Trigonal Mn2AlO6 from first principles

The starting structure is a calculated one from the Alexandria database (agm005689161).

Our DFT code relaxed the cell in r2SCAN, with our DFT code's soft PAW datasets, plane waves to 500 eV, Gaussian smearing of 0.1 eV. That geometry also served for the hybrid HSE06 (our DFT code). A copy was also relaxed with PBEsol (our DFT code) and the machine-learned potential MACE-MPA-0.

Computing times, on virtual CPUs of a shared AMD EPYC server
Method | k-points | One run
r2SCAN (our DFT code) | 8×8×8 | 58 s on 1 CPU
r2SCAN (VASP) | 8×8×8 | not given
PBEsol (our DFT code) | 8×8×8 | 33 s on 1 CPU
r2SCAN+rVV10 (our DFT code) | 8×8×8 | 40 s on 1 CPU
HSE06 (our DFT code) | 8×8×8 | 45 s on 8 CPUs
MACE-MPA-0 | n/a | under 1 s on 1 CPU
PBEsol+DMFT (w2dynamics) | 8×8×8 | not given
One run is the wall time to compute the 9-atom cell from scratch, at fixed geometry with those k-points, plus any analysis of its bands, orbitals and charges, which differs between methods. DMFT's k-points and times are for primitive cells, which can have fewer atoms, and one run covers its bands and all the iterations of its loop.

r2SCAN tends to overstate a metal's moments. The formation energy's elemental references include antiferromagnetic fcc Mn. HSE06 tends to make a metal's bands too wide and its moments too large, so a GGA is often nearer to measurement. The density of states is a broadened average over interpolated bands, and can be 20% or more from the value at the Fermi level itself. Bulk Mn2AlO6 was computed with parallel spins. At its relaxed geometry under PBEsol, the lower of two antiparallel starts ends within 15 meV per magnetic atom, so the true order is left open. A review of the runs doubts the band gap and density of states from HSE06 (our DFT code), as the run may have ended in a false, metastable or unconverged electronic or spin state.

{"space_group": "P-31m (No. 162)", "abc_angstrom": [4.727, 4.727, 4.166], "angles": [90, 90, 120], "sites": [["O", "6k", 0, 0.3399, 0.2445], ["Al", "1b", 0, 0, 0.5], ["Mn", "2c", 0.3333, 0.6667, 0]]}

Property | r2SCAN | HSE06 | PBEsol | MACE-MPA-0
Formation energy (eV/atom) | −2.157 | n/a | −1.976 | n/a
Spin moment per atom (μB) | 0.56 | 0.56 | 0.56 | n/a
Volume per atom (Å³) | 8.96 | n/a | 8.87 | 9.44
Bulk modulus (GPa) | n/a | n/a | 222 | 161
Density of states at E_F (states/eV per atom) | 0.54 | 0.30 | 0.48 | n/a
Shear modulus (GPa) | n/a | n/a | 122 | 84

It has no band gap in r2SCAN, and the states at the Fermi level are mainly O p and Mn d. It has none in HSE06 either. Dynamical mean-field theory (PBEsol+DMFT in w2dynamics; U = 6.8 eV and J = 0.76 eV on Mn d; a static U of 8 eV on O p) describes the paramagnet at 600 K. Such results depend on U and J, and some true Mott insulators stay metals. The paramagnet is a metal whose carriers scatter strongly off the large moments of Mn, so no mass enhancement is given. It has unscreened d moments of up to 2.5 μB.

At 0 K, PBEsol finds no imaginary vibration at the zone centre.